Ta2Pt3S2Se8 (C2/m)

The starting structure is that of PtSe2 (P-3m1), with 2/5 of the Pt replaced by Ta and 1/5 of the Se replaced by S in one ordered arrangement.

Method
We optimised the atoms and lattice with plane-wave r2SCAN+D3(BJ) in our DFT code, keeping the symmetry. For comparison we relaxed it with rVV10 (our DFT code).

Computing times, on virtual CPUs of a shared AMD EPYC server
Method | k-points | One run
r2SCAN+D3(BJ) (our DFT code) | 9×4×9 | 3.2 min on 6 CPUs
r2SCAN+D3(BJ) (VASP) | 9×4×9 | not given
rVV10 (our DFT code) | 9×4×9 | 3.1 min on 2 CPUs
r2SCAN+D3(BJ)-ATM (our DFT code) | 9×4×9 | 4.1 min on 2 CPUs
One run is the wall time to compute the 15-atom cell from scratch, at fixed geometry with those k-points, plus any analysis of its bands, orbitals and charges, which differs between methods.

The formation energy's elemental references include the S8 molecule. The density of states is a broadened average over interpolated bands, and can be 20% or more from the value at the Fermi level itself.

Structure
{"space_group": "C2/m (No. 12)", "abc_angstrom": [22.232, 3.584, 8.37], "angles": [90, 105.86, 90], "sites": [["S", "4i", 0.3939, 0, 0.5121], ["Se", "4i", 0.2137, 0, 0.3108], ["Se", "4i", 0.8258, 0, 0.154], ["Se", "4i", 0.0151, 0, 0.7147], ["Se", "4i", 0.5872, 0, 0.0796], ["Ta", "4i", 0.706, 0, 0.0779], ["Pt", "4i", 0.0986, 0, 0.2939], ["Pt", "2d", 0, 0.5, 0.5]]}

Stability
At 0 K, rVV10 finds no imaginary vibration at the zone centre.

Properties
Formation energy (eV/atom): r2SCAN+D3(BJ) gives −0.618, rVV10 gives −0.496
Volume per atom (Å³): r2SCAN+D3(BJ) gives 21.39, rVV10 gives 22.12
Bulk modulus (GPa): rVV10 gives 46
Density of states within 0.4 eV of E_F (states/eV per atom): r2SCAN+D3(BJ) gives 0.28, rVV10 gives 0.34
Shear modulus (GPa): rVV10 gives 26
Highest phonon at Γ (cm⁻¹): rVV10 gives 303

It has no band gap in r2SCAN+D3(BJ), and the states at the Fermi level are mainly Ta d and Se p.